Relaxed structures: Fe2CoNi

Films of Fe2CoNi with (11-20) faces were cut to different thicknesses. Each has the bulk's composition, and bare surfaces. The in-plane lattice was held at the bulk's, and all atoms relaxed.

Fe2CoNi (R3m), spin-polarized, relaxed in r2SCAN:
{"group": "R3m", "cell": {"a": 2.501, "c": 25.067}, "sites": [["Co", "3a", 0, 0, 0.9979], ["Fe", "3a", 0, 0, 0.5023], ["Fe", "3a", 0, 0, 0.7493], ["Ni", "3a", 0, 0, 0.2505]]}

Fe2CoNi (R3m), spin-polarized, relaxed in PBEsol:
{"group": "R3m", "cell": {"a": 2.471, "c": 24.535}, "sites": [["Co", "3a", 0, 0, 0.0008], ["Fe", "3a", 0, 0, 0.2513], ["Fe", "3a", 0, 0, 0.4984], ["Ni", "3a", 0, 0, 0.7496]]}

The (11-20) surface of Fe2CoNi (R3m), 3.7 Å film, spin-polarized, relaxed in r2SCAN:
12
Lattice="8.4798 0.0131 0 -0.7444 4.2679 0 0 0 15.4701" pbc="T T F"
Fe 4.185 0.006 6.544
Fe 5.85 3.322 6.517
Ni 1.91 1.046 6.608
Co -0.351 2.052 6.632
Fe 6.177 1.169 7.735
Fe 3.828 2.146 7.735
Ni 1.565 3.197 7.735
Co -0.695 4.169 7.735
Co -0.351 2.052 8.839
Fe 4.185 0.006 8.926
Ni 1.91 1.046 8.862
Fe 5.85 3.322 8.953

The (11-20) surface of Fe2CoNi (R3m), 3.7 Å film, spin-polarized, relaxed in PBEsol:
12
Lattice="8.3022 -0.0004 0 -0.7354 4.2168 0 0 0 15.4701" pbc="T T F"
Fe 4.111 0.021 6.556
Ni 1.867 1.071 6.59
Co -0.352 2.089 6.635
Fe 5.711 3.154 6.554
Fe 6.066 1.04 7.735
Fe 3.746 2.106 7.735
Ni 1.525 3.193 7.735
Co -0.695 4.184 7.735
Co -0.352 2.089 8.835
Fe 4.111 0.021 8.914
Ni 1.867 1.071 8.88
Fe 5.711 3.154 8.916

The (11-20) surface of Fe2CoNi (R3m), 4.9 Å film, spin-polarized, relaxed in r2SCAN (doubtful: the cells may differ in a second way, such as a distortion that only some of them made, so their differences needn't come from the stated change):
16
Lattice="8.4798 0.0131 0 -0.7444 4.2679 0 0 0 16.7052" pbc="T T F"
Fe 4.174 0.222 6.42
Fe 5.836 2.85 6.419
Ni 1.893 1.225 6.668
Co -0.352 2.136 6.729
Fe 6.211 0.717 7.639
Ni 1.588 3.373 7.624
Fe 3.825 2.338 7.665
Co -0.713 4.25 7.666
Fe 4.197 0.204 9.04
Co -0.341 2.116 9.039
Ni 1.96 1.239 9.081
Fe 5.839 2.851 9.066
Co 0.02 0.002 9.976
Ni 1.521 3.359 10.037
Fe 6.209 0.716 10.286
Fe 3.801 2.356 10.285

The (11-20) surface of Fe2CoNi (R3m), 4.9 Å film, spin-polarized, relaxed in PBEsol (doubtful: the cells may differ in a second way, such as a distortion that only some of them made, so their differences needn't come from the stated change):
16
Lattice="8.3022 -0.0004 0 -0.7354 4.2168 0 0 0 16.7052" pbc="T T F"
Fe 4.117 0.183 6.484
Fe 5.706 2.941 6.476
Ni 1.867 1.13 6.663
Co -0.35 2.076 6.709
Fe 6.068 0.845 7.658
Fe 3.75 2.276 7.682
Ni 1.541 3.258 7.658
Co 7.568 4.157 7.679
Fe 4.118 0.168 9.023
Ni 1.909 1.15 9.047
Co 7.936 2.049 9.026
Fe 5.7 2.953 9.047
Ni 1.499 3.239 10.042
Co -0.717 4.184 9.996
Fe 6.074 0.832 10.23
Fe 3.749 2.291 10.222

The (11-20) surface of Fe2CoNi (R3m), 6.2 Å film, spin-polarized, relaxed in r2SCAN (doubtful: the cells may differ in a second way, such as a distortion that only some of them made, so their differences needn't come from the stated change):
20
Lattice="8.4798 0.0131 0 -0.7444 4.2679 0 0 0 17.9402" pbc="T T F"
Fe 4.149 0.198 6.412
Fe 5.841 2.886 6.389
Ni 1.877 1.206 6.649
Co -0.362 2.155 6.707
Fe 6.209 0.729 7.604
Fe 3.832 2.304 7.627
Ni 1.572 3.372 7.701
Co -0.719 4.266 7.727
Fe 4.195 0.182 8.97
Ni 1.953 1.224 8.97
Co -0.3 2.126 8.97
Fe 5.88 2.878 8.97
Ni 1.572 3.372 10.239
Co -0.719 4.266 10.214
Fe 6.209 0.729 10.336
Fe 3.832 2.304 10.313
Co -0.362 2.155 11.233
Ni 1.877 1.206 11.291
Fe 4.149 0.198 11.528
Fe 5.841 2.886 11.551

The (11-20) surface of Fe2CoNi (R3m), 6.2 Å film, spin-polarized, relaxed in PBEsol (doubtful: the cells may differ in a second way, such as a distortion that only some of them made, so their differences needn't come from the stated change):
20
Lattice="8.3022 -0.0004 0 -0.7354 4.2168 0 0 0 17.9402" pbc="T T F"
Fe 5.708 2.953 6.432
Fe 4.103 0.163 6.461
Ni 1.852 1.131 6.638
Co 7.924 2.098 6.697
Fe 6.078 0.833 7.643
Fe 3.755 2.248 7.652
Ni 1.542 3.265 7.702
Co -0.721 4.179 7.725
Fe 4.109 0.151 8.97
Ni 1.895 1.137 8.97
Co -0.324 2.079 8.97
Fe 5.723 2.947 8.97
Ni 1.542 3.265 10.239
Co -0.721 4.179 10.215
Fe 6.078 0.833 10.297
Fe 3.755 2.248 10.288
Co 7.924 2.098 11.243
Ni 1.852 1.131 11.303
Fe 4.103 0.163 11.479
Fe 5.708 2.953 11.508

The (11-20) surface of Fe2CoNi (R3m), 7.4 Å film, spin-polarized, relaxed in r2SCAN (doubtful: the cells may differ in a second way, such as a distortion that only some of them made, so their differences needn't come from the stated change):
24
Lattice="8.4798 0.0131 0 -0.7444 4.2679 0 0 0 19.1753" pbc="T T F"
Fe 5.814 2.927 6.318
Fe 4.129 0.181 6.379
Ni 1.846 1.192 6.673
Co 8.076 2.189 6.754
Fe 6.195 0.752 7.539
Fe 3.829 2.302 7.584
Ni 1.569 3.364 7.712
Co -0.743 4.26 7.716
Fe 4.232 0.179 8.942
Fe 5.9 2.881 8.918
Ni 1.982 1.215 9.001
Co -0.283 2.104 9.04
Co -0.655 4.238 10.135
Fe 3.859 2.313 10.233
Ni 1.61 3.349 10.175
Fe 6.272 0.747 10.258
Ni 1.942 1.23 11.463
Co -0.371 2.126 11.459
Fe 4.201 0.168 11.591
Fe 5.823 2.886 11.636
Co 8.448 0.055 12.421
Ni 1.474 3.326 12.502
Fe 3.757 2.315 12.796
Fe 6.186 0.793 12.857

The (11-20) surface of Fe2CoNi (R3m), 7.4 Å film, spin-polarized, relaxed in PBEsol (doubtful: the cells may differ in a second way, such as a distortion that only some of them made, so their differences needn't come from the stated change):
24
Lattice="8.3022 -0.0004 0 -0.7354 4.2168 0 0 0 19.1753" pbc="T T F"
Fe 5.707 2.955 6.418
Fe 4.099 0.155 6.452
Ni 1.848 1.121 6.649
Co -0.367 2.105 6.72
Fe 6.078 0.844 7.615
Fe 3.744 2.248 7.635
Ni 1.537 3.26 7.717
Co -0.729 4.178 7.714
Fe 4.118 0.158 8.949
Fe 5.725 2.952 8.943
Ni 1.897 1.133 8.999
Co -0.342 2.08 9.016
Fe 6.093 0.843 10.233
Fe 3.75 2.267 10.226
Ni 1.529 3.242 10.176
Co -0.71 4.189 10.16
Fe 4.112 0.14 11.54
Ni 1.905 1.152 11.458
Co -0.362 2.07 11.462
Fe 5.71 2.952 11.56
Ni 1.48 3.229 12.527
Co -0.735 4.213 12.455
Fe 3.731 2.264 12.723
Fe 6.074 0.847 12.758
